Orthorhombic BaAg2SiSe2Te2 from first principles

The starting structure is a calculated one from the Open Quantum Materials Database.

Structure relaxed by HSE06 in our DFT code. Also run on that structure: PBEsol+SOC (our DFT code). Relaxed separately: r2SCAN (our DFT code).

Computing times, on virtual CPUs of a shared AMD EPYC server
Method | k-points | One run
HSE06 (our DFT code) | 5×5×5 | 77 s on 4 CPUs
HSE06 (VASP) | 3×3×3 | not given
r2SCAN (our DFT code) | 5×5×5 | 1.7 min on 1 CPU
PBEsol+SOC (our DFT code) | 5×5×5 | 62 s on 2 CPUs
SCAN (VASP) | 5×5×5 | not given
rMS-RPBEl (VASP) | 5×5×5 | not given
HISS (our DFT code) | 3×3×3 | 98 s on 1 CPU
One run is the wall time to compute the 8-atom cell from scratch, at fixed geometry with those k-points, plus any analysis of its bands, orbitals and charges, which differs between methods. Semilocal runs correct the energies, forces and stresses of HSE06 (VASP) and HISS (our DFT code) for a coarse k-mesh, and a single run's time leaves them out.

The crystal is orthorhombic (Fmm2). Its primitive cell in JSON:
{"lattice_angstrom": [[0.0, 5.353, 4.3331], [5.0838, 0.0, 4.3331], [5.0838, 5.353, 0.0]], "species": ["Si", "Se", "Se", "Ag", "Ag", "Te", "Te", "Ba"], "fractional": [[0.2841, 0.2841, 0.7159], [0.2423, 0.6141, 0.7577], [0.6141, 0.2423, 0.3859], [0.5072, 0.5072, 0.9928], [0.0072, 0.0072, 0.4928], [0.9247, 0.3071, 0.6929], [0.3071, 0.9247, 0.0753], [0.7651, 0.7651, 0.2349]]}

Ba has 4 Se at 3.48 to 3.49 and 4 Te at 3.55 to 3.66 Å; Si has 2 Se at 2.27 and 2 Te at 2.51 Å; Ag has 2 Se at 2.84 and 2 Te at 2.78 Å.

Property | HSE06 | r2SCAN | PBEsol+SOC
Band gap (eV) | 1.27 | 0.81 | 0.25
Formation energy (eV/atom) | −0.788 | −0.772 | n/a
Volume per atom (Å³) | 29.48 | 29.30 | n/a
Harmonic-mean electron mass (m_e) | n/a | 0.176 | n/a
Harmonic-mean hole mass (m_e) | n/a | 0.41 | n/a

In HSE06 the gap is indirect; the conduction edge is mainly Ag s and Te s. The hybrid HISS in our DFT code disagrees on the band gap, giving 1.67 eV.

At 0 K, the machine-learned potential MACE-MPA-0 finds a vibration that is very soft or unstable.